Relaxed structures: Li2CrO3

Films of Li2CrO3 with (001) faces were cut to different thicknesses. Each has the bulk's composition, and bare surfaces. Indices refer to the conventional cell of the ordered crystal (C2/c). On the hexagonal axes of the simpler crystal in which Li and Cr aren't told apart, (001) is of the type {11-21}. The in-plane lattice was held at the bulk's, and all atoms relaxed.

Li2CrO3 (C2/c), spin-polarized, relaxed in PBE (VASP):
{"group": "C2/c", "cell": {"a": 9.022, "b": 5.796, "c": 5.319, "beta": 118.52}, "sites": [["Cr", "4e", 0, 0.0856, 0.75], ["Li", "8f", 0.1605, 0.4207, 0.5783], ["O", "4e", 0, 0.388, 0.75], ["O", "8f", 0.1488, 0.0672, 0.5673]]}

The (001) surface of Li2CrO3 (C2/c), 4.7 Å film, spin-polarized, relaxed in PBE (VASP):
12
Lattice="5.3616 0.0003 0 -2.2294 4.8761 0 0 0 17.0439" pbc="T T F"
Li 2.274 1.134 6.535
O -1.421 4.502 6.58
O 3.95 1.368 7.522
Li -0.456 3.081 7.495
Cr 0.234 0.461 7.97
O 1.274 1.915 8.024
O -0.279 4.334 9.02
Cr 2.991 0.912 9.074
O 4.636 0.005 9.522
Li 1.451 3.169 9.549
Li 0.95 0.239 10.508
O 2.416 1.747 10.464

The (001) surface of Li2CrO3 (C2/c), 7.0 Å film, spin-polarized, relaxed in PBE (VASP):
18
Lattice="5.3616 0.0003 0 -2.2294 4.8761 0 0 0 19.3806" pbc="T T F"
O -1.38 4.674 6.486
Li 2.204 1.318 6.635
Cr -0.048 0.776 7.542
O 0.787 2.294 7.465
Li -0.752 3.414 7.936
O 3.575 1.412 7.996
Li 1.782 2.96 8.921
O 2.9 4.616 9.036
Cr 3.485 0.604 9.69
O 0.319 4.023 9.69
O 2.015 1.74 10.345
Li 0.974 0.035 10.46
O 4.183 1.022 11.385
Li 0.212 2.795 11.444
Cr 2.881 2.339 11.839
O -1.448 3.729 11.916
Li 2.437 4.612 12.746
O 1.618 2.748 12.894

The (001) surface of Li2CrO3 (C2/c), 9.3 Å film, spin-polarized, relaxed in PBE (VASP):
24
Lattice="5.3616 0.0003 0 -2.2294 4.8761 0 0 0 21.7174" pbc="T T F"
O -1.364 4.668 6.463
Li 2.194 1.322 6.655
Cr -0.049 0.724 7.539
O 0.785 2.247 7.546
O 3.564 1.392 8.007
Li -0.745 3.392 7.961
Li 1.79 2.898 9.008
O 2.883 4.537 9.002
Cr 3.492 0.591 9.679
O 0.307 4.017 9.713
O 2.057 1.676 10.519
Li -1.332 4.875 10.515
O 4.391 1.07 11.198
Li 0.189 2.748 11.203
Cr 2.956 2.155 12.039
O -1.45 3.605 12.005
O 1.336 3.085 12.715
Li 2.429 4.725 12.709
O 2.885 1.354 13.71
Li -0.398 4.23 13.756
O 0.302 0.499 14.171
Cr 1.136 2.022 14.179
Li 4.254 1.424 15.062
O 0.221 2.954 15.255
